Relaxed structures from a DFT study of Br on As's site in AlAs (F-43m)

They can include metastable forms and reference structures, such as a clean host or a free molecule. Learned potentials proposed many of the starting structures, and made any amorphous part.

A periodic cell (Al64As63Br, charge +2), relaxed in r2SCAN:
128
Lattice="-11.3574 0 11.3574 0 11.3574 11.3574 -11.3574 11.3574 0" pbc="T T T"
Al -5.684 5.678 0.005
Al -5.692 2.847 2.845
Al -8.513 5.669 2.845
Al -2.859 5.7 2.854
Al -5.661 8.503 2.855
Al -0.193 3.037 3.032
Al -8.345 11.187 3.013
As -4.262 4.261 4.259
As -7.099 7.099 4.26
As -9.966 9.925 4.276
As -12.794 12.749 4.277
Al -5.682 0.007 5.676
Al -8.514 2.847 5.665
Al -2.857 2.854 5.698
Al -11.353 5.678 5.674
Al -5.676 5.683 5.682
Al -0.014 5.7 5.699
Al -14.197 8.522 5.679
Al -8.503 8.503 5.698
Al -2.842 8.517 5.683
Al -5.661 11.344 5.698
Al -11.349 11.366 5.722
Al -8.522 14.194 5.724
As -7.1 4.26 7.096
As -9.945 7.102 7.098
As -4.259 7.101 7.1
As -12.781 9.94 7.103
As -7.099 9.941 7.103
As -15.617 12.776 7.1
As -9.937 12.781 7.122
As -12.776 15.618 7.103
Al -5.662 2.854 8.502
Al -14.2 5.686 8.515
Al -8.504 5.699 8.5
Al -2.841 5.683 8.518
Al -17.037 8.522 8.518
Al -11.354 8.525 8.521
Al -5.676 8.516 8.517
Al -0.015 8.503 8.502
Al -2.857 11.345 8.501
Al -14.193 11.365 8.523
Al -8.512 11.354 8.533
Al -11.362 14.204 8.534
Al -5.683 14.196 8.522
Al -8.523 17.035 8.524
As -9.973 4.28 9.919
As -12.782 7.108 9.933
As -7.1 7.104 9.94
As -15.614 9.94 9.935
As -9.94 9.942 9.939
As -4.262 9.941 9.939
As -18.44 12.749 9.922
As -12.776 12.778 9.94
As -7.1 12.783 9.94
As -15.614 15.618 9.94
As -9.936 15.619 9.941
As -12.777 18.457 9.939
Al -8.33 3.033 11.168
Al -0.171 11.191 11.187
Al -5.66 5.699 11.345
Al -2.856 8.504 11.344
Al -11.353 5.726 11.363
Al -14.195 8.525 11.362
Al -8.513 8.534 11.353
Al -16.995 11.366 11.366
Al -11.355 11.362 11.361
Al -5.692 11.354 11.352
Al -14.184 14.204 11.354
Al -8.521 14.196 11.362
Al -2.884 14.195 11.36
Al -11.363 17.027 11.354
Al -8.524 19.838 11.364
As -12.797 4.281 12.743
As -18.44 9.925 12.75
As -15.619 7.103 12.771
As -9.939 7.125 12.777
As -12.777 9.942 12.775
As -7.099 9.942 12.78
Br -21.293 12.756 12.777
As -15.596 12.781 12.78
As -9.938 12.779 12.778
As -4.281 12.782 12.776
As -18.439 15.636 12.812
As -12.775 15.619 12.78
As -7.101 15.62 12.776
As -9.938 18.44 12.778
As -15.616 18.459 12.784
As -12.792 21.284 12.806
Al -8.525 5.725 14.191
Al -11.363 8.534 14.203
Al -5.681 8.525 14.194
Al -14.184 11.354 14.204
Al -8.52 11.362 14.195
Al -2.881 11.366 14.189
Al -16.994 14.194 14.194
Al -11.354 14.196 14.194
Al -14.192 17.035 14.193
Al -11.352 19.838 14.192
As -12.776 7.104 15.616
As -15.614 9.941 15.617
As -9.936 9.943 15.616
As -18.44 12.811 15.634
As -12.777 12.783 15.616
As -7.099 12.778 15.616
As -21.262 15.637 15.636
As -15.613 15.626 15.621
As -9.94 15.619 15.615
As -18.453 18.464 15.62
As -12.781 18.457 15.62
As -15.62 21.297 15.619
Al -8.523 8.525 17.034
Al -11.364 11.354 17.023
Al -14.194 14.196 17.032
Al -17.035 17.043 17.038
As -9.94 12.782 18.434
As -12.777 9.942 18.453
As -15.617 12.789 18.456
As -18.452 15.626 18.46
As -12.783 15.627 18.451
As -21.289 18.46 18.458
As -15.618 18.464 18.455
As -18.454 21.297 18.452
Al -8.527 11.366 19.834
Al -11.356 14.195 19.831
As -12.794 12.813 21.279
As -15.622 15.627 21.29
As -18.453 18.457 21.292
As -21.267 21.283 21.281

A periodic cell (Al64As63Br), relaxed in r2SCAN:
128
Lattice="-11.3574 0 11.3574 0 11.3574 11.3574 -11.3574 11.3574 0" pbc="T T T"
Al -5.671 8.51 2.85
Al -2.839 5.679 2.854
Al -0.117 2.977 2.984
Al -8.379 11.245 2.978
As -4.262 4.257 4.26
As -7.098 7.094 4.259
As -9.955 9.93 4.26
As -12.784 12.756 4.266
Al -2.842 2.847 5.683
Al -5.67 5.683 5.687
Al -8.507 8.51 5.686
Al -11.351 11.358 5.7
Al -5.634 11.352 5.724
Al -8.503 14.187 5.717
Al -11.345 17.044 5.699
As -7.097 4.258 7.094
As -9.938 7.093 7.098
As -4.25 7.099 7.107
As -12.778 9.934 7.1
As -7.095 9.933 7.098
As -15.62 12.773 7.094
As -9.934 12.771 7.114
As -12.772 15.611 7.093
Al -5.674 2.847 8.514
Al -8.502 5.679 8.517
Al -11.352 8.516 8.521
Al -5.685 8.511 8.529
Al -8.506 11.347 8.53
Al -14.196 11.36 8.519
Al -11.357 14.2 8.526
Al -5.649 14.161 8.512
Al -14.19 17.02 8.525
Al -0.03 8.56 8.567
Al -2.728 11.264 8.628
As -9.953 4.262 9.929
As -12.777 7.096 9.937
As -7.096 7.086 9.947
As -15.615 9.934 9.936
As -9.935 9.933 9.943
As -18.449 12.756 9.929
As -12.775 12.774 9.94
As -7.097 12.778 9.94
As -15.622 15.611 9.942
As -9.928 15.613 9.936
As -12.776 18.424 9.938
As -4.3 9.926 9.956
Al -0.742 10.612 10.615
Al -8.372 2.978 11.238
Al -2.789 8.561 11.327
Al -11.367 17.015 11.347
Al -8.527 19.852 11.345
Al -11.351 5.692 11.363
Al -14.194 8.516 11.362
Al -8.507 8.518 11.36
Al -5.7 11.341 11.358
Al -17.015 11.358 11.363
Al -11.352 11.356 11.362
Al -14.189 14.2 11.357
Al -8.516 14.193 11.356
Al -2.86 14.191 11.354
Al -17.016 17.044 11.369
Al -5.684 17.027 11.354
As -12.784 4.262 12.762
As -15.616 7.093 12.776
As -9.933 7.1 12.781
As -18.455 9.93 12.759
As -12.772 9.933 12.779
As -7.099 9.929 12.791
Br -21.235 12.815 12.837
As -15.601 12.771 12.78
As -9.933 12.774 12.781
As -4.271 12.772 12.775
As -18.432 15.623 12.814
As -12.778 15.613 12.786
As -7.1 15.616 12.779
As -9.944 18.444 12.77
As -15.597 18.467 12.759
As -12.792 21.292 12.857
Al -8.51 5.699 14.205
Al -11.354 8.518 14.207
Al -14.185 11.347 14.208
Al -8.513 11.349 14.201
Al -2.866 11.348 14.198
Al -16.998 14.187 14.211
Al -11.358 14.193 14.198
Al -5.682 14.195 14.195
Al -14.207 17.036 14.192
Al -8.521 17.033 14.193
Al -17.025 19.857 14.192
Al -11.369 19.852 14.187
As -12.767 7.085 15.618
As -15.617 9.933 15.619
As -9.923 9.929 15.615
As -12.775 12.779 15.617
As -7.099 12.782 15.614
As -21.258 15.623 15.64
As -15.599 15.607 15.635
As -9.936 15.616 15.614
As -12.778 18.447 15.619
As -18.444 18.453 15.627
As -15.626 21.293 15.622
As -18.42 12.787 15.653
Al -14.186 8.511 17.029
Al -11.356 11.342 17.013
Al -5.687 11.352 17.027
Al -8.519 14.195 17.031
Al -17.03 17.025 17.042
Al -11.361 17.027 17.03
Al -19.88 19.857 17.046
Al -14.197 19.873 17.029
Al -14.203 14.161 17.065
As -12.758 9.926 18.412
As -9.94 12.771 18.442
As -12.775 15.616 18.449
As -18.45 21.293 18.446
As -15.557 12.716 18.515
As -18.436 15.607 18.474
As -21.312 18.467 18.475
As -15.611 18.455 18.461
Al -8.517 11.348 19.847
Al -11.36 14.19 19.853
Al -19.879 17.036 19.865
Al -14.194 17.023 19.877
Al -17.043 19.873 19.874
As -12.758 12.872 21.313
As -15.622 15.616 21.297
As -18.452 18.447 21.294
As -21.215 21.291 21.278

A periodic cell (Al64As63Br, charge -1, atomic moments summing to 0.3 μB), relaxed in r2SCAN:
128
Lattice="-11.3574 0 11.3574 0 11.3574 11.3574 -11.3574 11.3574 0" pbc="T T T"
Al -5.661 5.671 0.013
Al -5.679 2.828 2.85
Al -8.506 5.658 2.848
Al -5.668 8.497 2.845
Al -2.806 5.634 2.861
Al -8.455 11.227 2.908
Al -0.62 3.459 3.469
As -4.255 4.235 4.255
As -7.089 7.086 4.261
As -9.938 9.888 4.284
As -12.787 12.689 4.28
Al -0.019 5.633 5.646
Al -11.319 5.678 5.715
Al -5.669 5.65 5.663
Al -8.513 8.464 5.714
Al -2.837 8.506 5.682
Al -17.011 11.35 5.69
Al -11.344 11.327 5.7
Al -5.68 11.338 5.672
Al -14.175 14.176 5.666
Al -8.512 14.177 5.692
As -7.076 4.234 7.058
As -4.254 7.079 7.099
As -12.761 9.91 7.11
As -7.093 9.929 7.092
As -15.616 12.785 7.106
As -9.934 12.765 7.106
As -12.769 15.597 7.103
As -9.865 7.029 7.162
Al -5.707 2.839 8.548
Al -14.184 5.671 8.523
Al -17.032 8.514 8.517
Al -11.324 8.479 8.505
Al -5.667 8.521 8.515
Al -14.2 11.349 8.5
Al -8.511 11.341 8.521
Al -2.827 11.337 8.526
Al -11.362 14.187 8.524
Al -5.673 14.188 8.518
Al -14.178 17.011 8.518
Al -8.528 17.031 8.504
Al -11.357 19.856 8.511
Al -8.411 5.542 8.646
As -12.777 7.108 9.937
As -7.086 7.151 9.944
As -15.606 9.926 9.936
As -9.94 9.932 9.934
As -4.245 9.929 9.941
As -18.446 12.699 9.929
As -12.774 12.756 9.933
As -7.091 12.766 9.937
As -15.584 15.6 9.925
As -9.931 15.605 9.935
As -12.772 18.446 9.934
As -10.04 4.237 9.967
Al -7.788 3.575 10.624
Al -5.76 5.586 11.291
Al -14.182 14.192 11.343
Al -11.417 22.586 11.298
Al -11.358 5.705 11.355
Al -14.2 8.509 11.362
Al -8.506 8.536 11.354
Al -17.019 11.348 11.35
Al -11.357 11.347 11.352
Al -5.674 11.341 11.357
Al -8.513 14.186 11.357
Al -2.847 14.175 11.358
Al -11.359 17.019 11.352
Al -14.21 19.834 11.361
Al -8.508 19.839 11.352
As -12.794 4.275 12.704
As -15.646 18.408 12.734
As -15.602 7.085 12.798
As -9.933 7.114 12.775
As -18.44 9.91 12.762
As -12.776 9.934 12.775
As -7.087 9.933 12.787
Br -21.289 12.59 12.778
As -15.608 12.773 12.772
As -9.932 12.766 12.777
As -4.259 12.763 12.78
As -12.775 15.607 12.78
As -7.09 15.603 12.775
As -9.931 18.432 12.777
As -12.784 21.252 12.791
As -18.466 15.611 12.865
Al -8.507 5.708 14.195
Al -11.358 8.523 14.201
Al -8.508 11.346 14.201
Al -14.194 11.351 14.194
Al -17.026 14.189 14.193
Al -11.352 14.19 14.196
Al -14.211 17.036 14.179
Al -17.014 19.848 14.18
Al -11.356 19.831 14.21
Al -14.207 22.688 14.193
As -12.772 7.109 15.614
As -15.611 9.93 15.616
As -9.934 9.935 15.618
As -18.465 12.766 15.601
As -12.775 12.771 15.617
As -7.087 12.753 15.617
As -21.211 15.637 15.635
As -15.611 15.607 15.617
As -9.936 15.606 15.62
As -12.771 18.418 15.63
As -18.448 18.467 15.619
As -15.615 21.272 15.613
Al -11.352 11.351 17.035
Al -14.193 14.193 17.035
Al -8.5 14.187 17.022
Al -17.037 17.03 17.028
Al -19.876 19.867 17.041
Al -14.185 19.862 17.035
As -21.312 18.444 18.442
As -18.451 21.284 18.448
As -12.772 9.931 18.454
As -15.611 12.764 18.456
As -9.931 12.773 18.451
As -18.449 15.607 18.456
As -12.774 15.606 18.453
As -15.612 18.443 18.457
Al -11.356 14.186 19.869
Al -19.866 22.704 19.86
As -12.76 12.763 21.309
As -15.611 15.605 21.294
As -18.444 18.431 21.287
As -21.274 21.267 21.282

A periodic cell (Al64As63Br, charge +1, atomic moments summing to 0.2 μB), relaxed in r2SCAN:
128
Lattice="-11.3574 0 11.3574 0 11.3574 11.3574 -11.3574 11.3574 0" pbc="T T T"
Al -5.68 5.677 0.003
Al -5.682 2.84 2.846
Al -8.51 5.667 2.846
Al -2.848 5.683 2.853
Al -5.668 8.505 2.852
Al -0.147 2.961 2.987
Al -8.399 11.213 2.983
As -4.255 4.256 4.26
As -7.094 7.094 4.26
As -9.958 9.909 4.283
As -12.79 12.74 4.28
Al -8.506 2.842 5.665
Al -2.846 2.842 5.69
Al -11.343 5.678 5.686
Al -5.678 5.67 5.682
Al -0.012 5.685 5.688
Al -14.189 8.517 5.676
Al -8.504 8.492 5.701
Al -2.842 8.511 5.683
Al -11.35 11.348 5.716
Al -5.669 11.342 5.692
Al -17.029 11.359 5.678
Al -8.52 14.192 5.709
As -7.094 4.248 7.09
As -9.923 7.09 7.105
As -4.257 7.092 7.1
As -12.775 9.928 7.108
As -7.094 9.933 7.102
As -15.604 12.776 7.09
As -9.934 12.773 7.113
As -12.774 15.614 7.097
Al -14.194 5.681 8.516
Al -8.497 5.656 8.536
Al -17.035 8.523 8.516
Al -11.343 8.508 8.517
Al -5.678 8.508 8.522
Al -0.011 8.505 8.508
Al -8.51 11.348 8.528
Al -2.85 11.341 8.511
Al -14.193 11.359 8.516
Al -17.031 14.194 8.517
Al -11.36 14.197 8.525
Al -5.679 14.193 8.52
Al -14.195 17.028 8.521
Al -8.521 17.035 8.52
As -10.015 4.283 9.917
As -12.779 7.103 9.936
As -7.099 7.106 9.946
As -15.611 9.936 9.937
As -9.939 9.938 9.938
As -4.258 9.933 9.937
As -18.425 12.706 9.906
As -12.772 12.773 9.937
As -7.095 12.777 9.939
As -15.607 15.61 9.937
As -9.933 15.614 9.938
As -12.774 18.453 9.937
Al -7.932 3.426 10.77
Al -0.142 11.213 11.241
Al -5.684 5.665 11.348
Al -2.852 8.497 11.348
Al -14.182 14.202 11.348
Al -11.359 5.712 11.367
Al -14.192 8.521 11.355
Al -8.509 8.53 11.353
Al -5.683 11.348 11.354
Al -17.003 11.358 11.364
Al -11.355 11.356 11.358
Al -8.517 14.192 11.361
Al -2.868 14.19 11.361
Al -11.36 17.025 11.353
Al -8.523 19.847 11.362
As -12.785 4.263 12.757
As -15.613 7.1 12.773
As -9.938 7.118 12.778
As -18.45 9.93 12.759
As -12.778 9.939 12.776
As -7.095 9.938 12.781
Br -21.346 12.708 12.835
As -15.598 12.778 12.777
As -9.936 12.775 12.779
As -4.269 12.772 12.779
As -12.774 15.616 12.779
As -7.095 15.614 12.776
As -9.935 18.439 12.778
As -15.613 18.453 12.77
As -12.793 21.266 12.805
As -18.432 15.644 12.851
Al -8.525 5.712 14.199
Al -11.363 8.528 14.201
Al -14.188 11.353 14.202
Al -8.516 11.355 14.197
Al -2.868 11.35 14.196
Al -17.003 14.189 14.195
Al -11.354 14.195 14.196
Al -14.197 17.035 14.189
Al -11.352 19.834 14.2
Al -17.03 19.869 14.188
As -12.777 7.1 15.616
As -15.615 9.937 15.618
As -9.937 9.939 15.617
As -18.451 12.796 15.625
As -12.778 12.781 15.616
As -7.094 12.771 15.614
As -21.274 15.62 15.625
As -15.613 15.618 15.619
As -9.937 15.616 15.616
As -12.776 18.443 15.621
As -18.453 18.461 15.619
As -15.619 21.288 15.618
Al -8.514 8.522 17.031
Al -11.362 11.353 17.026
Al -14.193 14.2 17.033
Al -17.033 17.039 17.034
As -9.937 12.777 18.436
As -18.454 21.294 18.449
As -12.777 9.938 18.455
As -15.614 12.781 18.455
As -18.451 15.621 18.458
As -12.779 15.619 18.453
As -21.29 18.458 18.452
As -15.614 18.461 18.454
Al -8.524 11.356 19.841
Al -11.356 14.188 19.842
As -12.783 12.795 21.29
As -15.616 15.62 21.293
As -18.453 18.457 21.293
As -21.276 21.288 21.29

A periodic cell (Al27As26Br), relaxed in r2SCAN:
54
Lattice="-8.5181 0 8.5181 0 8.5181 8.5181 -8.5181 8.5181 0" pbc="T T T"
Al -0.283 0.441 0.424
Al -0.31 2.394 2.38
Al -5.645 2.852 2.802
Al -8.493 5.693 2.801
As -4.219 4.273 4.226
As -7.059 7.139 4.204
As -10.003 9.868 4.239
Al -8.471 2.851 5.648
Al -2.763 2.86 5.617
Al -5.627 5.705 5.638
Al -8.51 8.534 5.641
As -9.903 7.076 7.039
As -12.65 9.91 6.996
As -7.031 4.266 7.077
As -4.212 7.117 7.071
As -7.087 9.939 7.057
As -9.891 12.792 7.07
Al -5.276 3.06 8.28
Al -8.488 5.684 8.483
Al -2.756 5.726 8.483
Al -11.276 8.511 8.492
Al -5.654 8.531 8.482
Al -8.487 11.362 8.489
As -9.965 4.278 9.823
Br -14.766 9.924 9.848
As -12.663 7.026 9.888
As -7.073 7.101 9.895
As -9.891 9.941 9.92
As -4.24 9.953 9.897
As -7.079 12.793 9.913
As -12.65 12.862 9.954
As -9.981 15.62 9.989
Al -11.265 5.646 11.34
Al -5.755 5.6 11.339
Al -8.474 8.516 11.336
Al -11.27 11.368 11.35
Al -2.952 8.454 11.393
Al -13.834 8.339 11.516
As -15.774 12.595 12.555
As -7.063 9.957 12.749
As -9.886 7.101 12.759
As -12.659 9.972 12.83
As -9.887 12.819 12.78
As -12.906 15.568 12.796
Al -14.271 11.379 14.082
Al -11.257 8.519 14.215
Al -5.746 8.509 14.248
Al -16.956 14.19 14.167
Al -11.389 14.204 14.164
As -12.894 12.832 15.527
As -9.943 10.035 15.578
As -15.754 15.789 15.755
Al -11.441 11.437 16.928
Al -14.262 14.276 16.985

A periodic cell (Al27As26Br), relaxed in r2SCAN:
54
Lattice="-8.5181 0 8.5181 0 8.5181 8.5181 -8.5181 8.5181 0" pbc="T T T"
Al -5.672 5.674 0.005
Al -8.511 5.673 2.848
Al -2.832 0.022 2.851
Al -5.657 2.846 2.857
Al -2.824 5.679 2.859
Al -0.144 3.006 2.996
Al -5.42 8.259 3.099
As -4.245 4.271 4.271
As -7.12 7.075 4.306
As -9.926 9.951 4.268
Al -5.668 0.022 5.676
Al -8.521 2.854 5.671
Al -11.352 5.689 5.683
Al -5.652 5.675 5.7
Al -0.009 5.685 5.675
Al -8.517 8.54 5.695
Al -2.837 8.489 5.682
Al -11.349 11.361 5.686
As -7.129 4.28 7.094
As -9.944 7.13 7.094
As -4.26 7.11 7.117
As -12.774 9.951 7.103
As -7.091 9.955 7.107
As -9.932 12.79 7.102
Al -5.518 3.009 8.373
Al -0.158 8.346 8.362
Al -11.357 2.852 8.516
Al -8.525 5.705 8.512
Al -2.839 5.683 8.513
Al -11.348 8.542 8.517
Al -5.668 8.536 8.528
Al -8.517 11.367 8.521
As -9.939 4.282 9.91
As -12.739 7.08 9.913
As -7.095 7.116 9.94
Br -15.605 9.837 9.95
As -9.936 9.955 9.942
As -4.245 9.954 9.944
As -7.087 12.783 9.948
As -12.762 12.807 9.967
As -9.947 15.609 9.964
Al -5.666 5.707 11.37
Al -8.513 8.536 11.361
Al -11.347 11.374 11.363
As -9.922 7.111 12.771
As -12.743 9.981 12.816
As -7.094 9.955 12.783
As -15.586 12.804 12.796
As -9.935 12.794 12.775
As -12.762 15.643 12.788
Al -14.188 11.375 14.215
As -9.949 9.967 15.598
As -12.773 12.794 15.624
As -15.591 15.61 15.601

A periodic cell (Al27As26Br, charge +1, atomic moments summing to 0.2 μB), relaxed in r2SCAN:
54
Lattice="-8.5181 0 8.5181 0 8.5181 8.5181 -8.5181 8.5181 0" pbc="T T T"
Al -5.642 2.816 2.826
Al -0.142 2.984 2.999
Al -5.48 8.323 2.997
As -4.224 4.235 4.243
As -7.084 7.058 4.268
As -9.918 9.903 4.256
Al -5.629 5.642 5.673
Al -11.327 5.666 5.663
Al -8.483 8.508 5.68
Al -2.802 8.47 5.669
Al -11.323 11.337 5.665
Al -5.652 11.338 5.685
As -7.094 4.252 7.074
As -9.912 7.092 7.077
As -4.228 7.075 7.09
As -12.732 9.904 7.071
As -7.063 9.918 7.089
As -9.902 12.751 7.086
Al -5.473 2.978 8.337
Al -0.13 8.328 8.346
Al -8.488 5.683 8.498
Al -11.311 8.509 8.507
Al -5.644 8.496 8.504
Al -8.487 11.331 8.504
Al -11.327 14.164 8.494
Al -5.652 14.16 8.512
As -9.915 4.257 9.892
As -12.729 7.067 9.906
As -7.065 7.083 9.922
Br -15.585 9.848 9.929
As -9.902 9.919 9.927
As -4.229 9.92 9.92
As -7.066 12.75 9.924
As -9.919 15.579 9.944
As -12.731 12.771 9.952
Al -8.482 8.498 11.341
Al -11.306 11.335 11.342
Al -14.162 14.199 11.344
Al -8.479 14.155 11.34
Al -11.34 17.023 11.34
Al -11.319 5.65 11.354
As -9.899 7.078 12.757
As -12.728 9.942 12.784
As -7.067 9.921 12.757
As -15.558 12.775 12.776
As -9.908 12.765 12.764
As -12.744 15.608 12.768
Al -8.482 11.338 14.162
Al -17.016 14.169 14.181
Al -14.168 17.027 14.169
As -9.919 9.947 15.588
As -12.747 12.769 15.6
As -15.565 15.583 15.589
Al -11.346 11.341 17.023

A periodic cell (Al27As26Br, charge +2), relaxed in HSE06:
54
Lattice="-8.5181 0 8.5181 0 8.5181 8.5181 -8.5181 8.5181 0" pbc="T T T"
Al -5.674 2.839 2.839
Al -2.837 5.675 2.852
Al -0.18 3.031 3.022
Al -5.508 8.354 3.007
As -4.258 4.258 4.257
As -7.127 7.086 4.269
As -9.947 9.905 4.272
Al -2.836 2.851 5.678
Al -11.357 5.688 5.676
Al -5.662 5.675 5.678
Al -0.013 5.676 5.682
Al -8.5 8.528 5.713
Al -2.834 8.496 5.681
Al -5.682 11.346 5.718
As -7.141 4.276 7.08
As -9.942 7.107 7.091
As -4.258 7.097 7.1
As -12.76 9.907 7.085
As -7.093 9.94 7.117
As -9.933 12.774 7.102
Al -5.5 3.025 8.337
Al -0.162 8.357 8.35
Al -8.509 5.723 8.523
Al -2.833 5.677 8.504
Al -11.322 8.528 8.532
Al -5.674 8.514 8.517
Al -2.879 11.349 8.522
Al -8.515 11.356 8.519
Al -5.686 14.16 8.529
As -9.952 4.276 9.891
As -12.763 7.085 9.906
As -7.096 7.118 9.937
Br -15.613 9.895 9.937
As -9.918 9.94 9.939
As -4.275 9.94 9.935
As -7.095 12.761 9.938
As -12.757 12.793 9.977
As -9.943 15.606 9.97
Al -5.683 5.718 11.348
Al -2.871 8.528 11.343
Al -8.504 14.16 11.346
Al -8.517 8.514 11.357
Al -11.316 11.346 11.35
As -9.933 7.098 12.774
As -7.097 9.94 12.756
As -12.758 9.975 12.794
As -15.572 12.795 12.796
As -9.942 12.79 12.779
As -12.772 15.624 12.779
Al -5.689 8.529 14.162
Al -8.51 11.349 14.152
As -9.95 9.981 15.6
As -12.771 12.79 15.609
As -15.581 15.604 15.605

A periodic cell (Al27As26Br, charge +1, net moment 1 μB), relaxed in HSE06:
54
Lattice="-8.5181 0 8.5181 0 8.5181 8.5181 -8.5181 8.5181 0" pbc="T T T"
Al -2.846 0.042 2.823
Al -5.66 2.885 2.84
Al -8.495 5.7 2.833
Al -0.123 2.99 2.97
Al -5.565 8.418 2.989
As -4.237 4.29 4.256
As -7.093 7.095 4.298
As -9.932 9.946 4.263
Al -5.684 0.044 5.642
Al -8.508 2.873 5.642
Al -2.846 2.866 5.692
Al -11.347 5.726 5.675
Al -5.643 5.659 5.727
Al -8.488 8.559 5.693
Al -5.68 11.385 5.705
As -7.185 4.317 7.093
As -4.253 7.141 7.107
As -9.93 7.15 7.09
As -12.749 9.905 7.071
As -7.093 9.979 7.115
As -9.935 12.813 7.087
Al -5.104 3.453 7.944
Al -0.135 8.422 8.404
Al -11.382 2.872 8.519
Al -14.2 5.694 8.526
Al -2.863 5.678 8.507
Al -8.522 5.755 8.529
Al -11.321 8.562 8.525
Al -5.664 8.559 8.514
Al -8.515 11.407 8.507
As -9.943 4.305 9.911
As -12.775 7.144 9.915
As -7.096 7.16 9.934
As -9.914 9.982 9.932
As -4.263 9.98 9.938
As -7.091 12.803 9.937
Br -15.654 9.896 9.987
As -12.763 12.842 10.02
As -9.95 15.628 9.951
Al -11.318 11.392 11.346
Al -11.36 5.713 11.363
Al -5.686 5.757 11.359
Al -8.519 8.553 11.359
As -9.938 7.135 12.778
As -12.76 10.007 12.779
As -7.094 9.983 12.754
As -15.583 12.827 12.787
As -9.931 12.828 12.771
As -12.767 15.663 12.775
Al -8.523 5.714 14.201
Al -11.36 8.539 14.203
As -9.939 10.007 15.603
As -12.772 12.827 15.608
As -15.586 15.657 15.611

A periodic cell (Al27As26Br), relaxed in HSE06:
54
Lattice="-8.5181 0 8.5181 0 8.5181 8.5181 -8.5181 8.5181 0" pbc="T T T"
Al -5.677 2.851 2.837
Al -0.084 2.987 2.963
Al -5.516 8.433 2.999
As -7.124 7.106 4.241
As -9.933 9.931 4.244
As -4.255 4.276 4.262
Al -5.679 5.696 5.685
Al -0.029 5.728 5.724
Al -8.508 8.536 5.697
Al -11.352 11.358 5.678
Al -2.685 8.4 5.826
As -7.126 4.261 7.078
As -9.944 7.106 7.093
As -4.303 7.093 7.128
As -12.788 9.933 7.095
As -7.092 9.957 7.1
As -9.946 12.766 7.09
Al -0.751 7.759 7.764
Al -5.554 2.987 8.429
Al -8.512 5.698 8.52
Al -2.788 5.731 8.49
Al -11.341 8.538 8.525
Al -5.699 8.517 8.515
Al -8.533 11.359 8.5
Al -2.862 11.351 8.503
Al -5.705 14.186 8.497
As -9.952 4.261 9.908
As -12.791 7.103 9.909
As -7.095 7.103 9.938
As -4.278 9.948 9.93
As -9.935 9.959 9.939
As -7.106 12.773 9.926
Br -15.566 9.947 9.988
As -12.745 12.793 9.967
As -9.973 15.627 10.014
Al -8.518 8.519 11.332
Al -8.535 14.186 11.328
Al -11.348 5.693 11.355
Al -2.874 8.527 11.356
Al -11.36 11.334 11.384
Al -14.195 14.194 11.355
As -9.903 7.093 12.725
As -7.102 9.948 12.755
As -15.58 12.795 12.808
As -9.934 12.786 12.765
As -12.771 15.62 12.78
As -12.676 9.895 12.88
Al -5.677 8.527 14.157
Al -14.166 11.336 14.195
Al -8.531 11.352 14.168
Al -11.358 14.189 14.192
As -9.899 10.043 15.649
As -12.781 12.788 15.621
As -15.539 15.623 15.573

A periodic cell (Al27As26Br, charge -1, net moment 1 μB), relaxed in HSE06:
54
Lattice="-8.5181 0 8.5181 0 8.5181 8.5181 -8.5181 8.5181 0" pbc="T T T"
Al -5.667 2.848 2.834
Al -2.807 5.612 2.824
Al -8.505 5.678 2.842
Al -5.647 8.349 2.917
Al -0.588 3.411 3.408
As -4.214 4.214 4.228
As -7.031 6.969 4.347
As -9.941 9.84 4.257
Al -8.529 14.133 5.629
Al -8.476 8.466 5.653
Al -11.383 11.29 5.685
Al -5.684 11.322 5.684
Al -5.554 5.485 5.838
As -9.949 12.75 7.047
As -9.954 7.119 7.077
As -4.249 7.149 7.092
As -12.803 9.848 7.094
As -7.12 9.926 7.096
As -7.229 4.22 7.154
Al -4.962 3.565 7.775
Al -2.961 5.548 8.437
Al -8.538 5.718 8.495
Al -11.367 8.509 8.517
Al -5.673 8.525 8.498
Al -2.866 11.32 8.502
Al -8.541 11.372 8.484
Al -5.694 14.173 8.517
Al -8.591 16.891 8.467
As -9.954 4.267 9.828
As -12.765 7.064 9.932
As -7.11 7.122 9.924
As -9.938 9.939 9.916
As -4.271 9.922 9.943
As -7.115 12.757 9.931
As -9.987 15.522 9.89
Br -15.632 9.742 9.953
As -12.833 12.761 10.028
Al -11.362 11.35 11.335
Al -11.343 16.996 11.312
Al -5.674 5.724 11.35
Al -8.541 8.516 11.357
As -12.804 9.923 12.734
As -9.951 7.089 12.768
As -7.103 9.94 12.754
As -15.528 12.792 12.772
As -9.939 12.762 12.756
As -12.773 15.635 12.772
Al -11.362 8.52 14.181
Al -5.703 8.505 14.18
Al -8.522 11.349 14.183
Al -11.356 14.191 14.177
As -9.922 9.922 15.619
As -12.783 12.769 15.602
As -15.628 15.579 15.585

A periodic cell (Al27As26Br, charge -2), relaxed in HSE06:
54
Lattice="-8.5181 0 8.5181 0 8.5181 8.5181 -8.5181 8.5181 0" pbc="T T T"
Al -5.676 2.846 2.834
Al -8.508 5.675 2.84
Al -2.714 5.528 2.905
Al -5.616 8.338 2.904
Al -0.757 3.584 3.579
As -4.252 4.2 4.244
As -9.921 9.844 4.233
As -7.037 6.99 4.333
Al -0.088 5.538 5.544
Al -8.493 8.479 5.645
Al -11.358 11.292 5.659
Al -5.693 11.35 5.664
Al -5.574 5.503 5.82
As -7.218 4.225 7.14
As -9.95 7.119 7.08
As -4.255 7.152 7.095
As -12.799 9.848 7.091
As -7.119 9.937 7.083
As -9.965 12.738 7.077
Al -4.934 3.583 7.751
Al -2.95 5.559 8.448
Al -8.581 16.876 8.441
Al -8.54 5.708 8.491
Al -11.389 8.488 8.525
Al -5.678 8.536 8.499
Al -2.846 11.345 8.511
Al -8.541 11.373 8.489
As -9.896 4.23 9.817
As -7.106 7.118 9.922
Br -15.613 9.696 9.933
As -9.948 9.934 9.906
As -4.263 9.931 9.939
As -7.106 12.767 9.922
As -9.984 15.539 9.896
As -12.717 7.006 9.975
As -12.82 12.767 10.023
Al -8.532 8.535 11.349
Al -11.363 11.348 11.334
Al -11.339 17.007 11.327
Al -5.67 5.717 11.355
As -12.803 9.926 12.743
As -15.519 12.765 12.721
As -9.943 7.15 12.764
As -7.094 9.934 12.764
As -9.943 12.763 12.761
As -12.774 15.634 12.77
Al -11.362 8.534 14.184
Al -8.521 11.346 14.185
Al -11.362 14.194 14.185
Al -14.227 17.004 14.202
As -15.665 15.529 15.543
As -9.927 9.925 15.621
As -12.785 12.762 15.605
Al -14.201 14.194 17.026
